Relaxed structures: YOCl

Films of YOCl with (100) faces were cut to different thicknesses. Each has the bulk's composition, and bare surfaces. The in-plane lattice was held at the bulk's, and all atoms relaxed.

The (100) surface of YOCl (P4/nmm), 3.9 Å film, relaxed in PBE (VASP):
6
Lattice="3.909 0 0 0 6.7565 0 0 0 14.9546" pbc="T T F"
Cl 0 2.85 6.02
O 1.954 6.147 6.688
Y 0 5.388 7.379
Y 1.954 1.368 7.576
O 0 0.609 8.266
Cl 1.954 3.906 8.934

The (100) surface of YOCl (P4/nmm), 5.9 Å film, relaxed in PBE (VASP):
9
Lattice="3.909 0 0 0 6.7565 0 0 0 16.9092" pbc="T T F"
Cl 0 3.174 5.55
Y 0 5.53 6.545
O 1.954 6.501 6.545
Y 1.954 0.929 8.455
Cl 1.954 3.855 8.455
O 0 6.731 8.455
Y 0 5.53 10.364
O 1.954 6.501 10.364
Cl 0 3.174 11.359

The (100) surface of YOCl (P4/nmm), 7.8 Å film, relaxed in PBE (VASP):
12
Lattice="3.909 0 0 0 6.7565 0 0 0 18.8638" pbc="T T F"
Cl 0 2.475 6.383
O 1.954 6.255 6.484
Y 0 5.288 6.837
Y 1.954 0.97 8.169
O 0 6.686 8.481
Cl 1.954 4.15 8.56
Cl 0 2.607 10.303
O 1.954 0.071 10.383
Y 0 5.786 10.695
Y 1.954 1.468 12.027
O 0 0.502 12.38
Cl 1.954 4.281 12.481

The (100) surface of YOCl (P4/nmm), 9.8 Å film, relaxed in PBE (VASP):
15
Lattice="3.909 0 0 0 6.7565 0 0 0 20.8183" pbc="T T F"
Cl 0 2.703 6.414
O 1.954 6.441 6.477
Y 0 5.505 6.74
Y 1.954 1.155 8.32
O 0 0.076 8.431
Cl 1.954 4.28 8.612
O 1.954 0.105 10.409
Cl 0 2.488 10.409
Y 0 5.767 10.409
Cl 1.954 4.28 12.206
O 0 0.076 12.388
Y 1.954 1.155 12.498
Y 0 5.505 14.078
O 1.954 6.441 14.341
Cl 0 2.703 14.405
